Computed properties of La3FeSb (P4mm)

This crystal was modelled from La3FeSn (P4mm) by replacing Sn by Sb.

Our DFT code relaxed the cell in r2SCAN, with our DFT code's soft PAW datasets, plane waves to 500 eV, Gaussian smearing of 0.1 eV. A copy was also relaxed with the hybrid HSE06 (our DFT code), PBEsol (our DFT code) and the machine-learned potential PET-OMat-S.

Computing times, on virtual CPUs of a shared AMD EPYC server
Method | k-points | One run
r2SCAN (our DFT code) | 7×7×7 | 49 s on 1 CPU
r2SCAN (VASP) | 7×7×7 | not given
PBEsol (our DFT code) | 7×7×7 | 29 s on 1 CPU
r2SCAN+rVV10 (our DFT code) | 7×7×7 | 31 s on 1 CPU
HSE06 (our DFT code) | 6×6×6 | 64 s on 4 CPUs
PET-OMat-S | n/a | under 1 s on 1 CPU
One run is the wall time to compute the 5-atom cell from scratch, at fixed geometry with those k-points, plus any analysis of its bands, orbitals and charges, which differs between methods.

The properties listed below are for a state with no moment on Fe. HSE06 tends to make a metal's bands too wide and its moments too large, so a GGA is often nearer to measurement. The density of states is a broadened average over interpolated bands, and can be 20% or more from the value at the Fermi level itself.

{"space_group": "P4mm (No. 99)", "abc_angstrom": [5.29, 5.29, 5.147], "angles": [90, 90, 90], "sites": [["Fe", "1a", 0, 0, 0.4431], ["Sb", "1b", 0.5, 0.5, 0.987], ["La", "1a", 0, 0, 0.005], ["La", "2c", 0, 0.5, 0.4934]]}

Property | r2SCAN | HSE06 | PBEsol | PET-OMat-S
Formation energy (eV/atom) | −0.493 | −0.279 | −0.513 | −0.479
Volume per atom (Å³) | 28.81 | 28.87 | 27.40 | 29.04
Bulk modulus (GPa) | n/a | 47 | 54 | 44
Density of states at E_F (states/eV per atom) | 0.77 | 0.64 | 0.84 | n/a
Shear modulus (GPa) | n/a | 27 | 26 | 12
Debye temperature from elasticity (K) | n/a | 215 | 208 | 146
Highest phonon at Γ (cm⁻¹) | n/a | 208 | 133 | 159

It has no band gap in r2SCAN. It has none in HSE06 either. r2SCAN in the program GPAW has no result, as it didn't converge within the allowed steps. WC in the program GPAW has no result, as it didn't converge within the allowed steps.

At 0 K, PBEsol finds no imaginary vibration at the zone centre.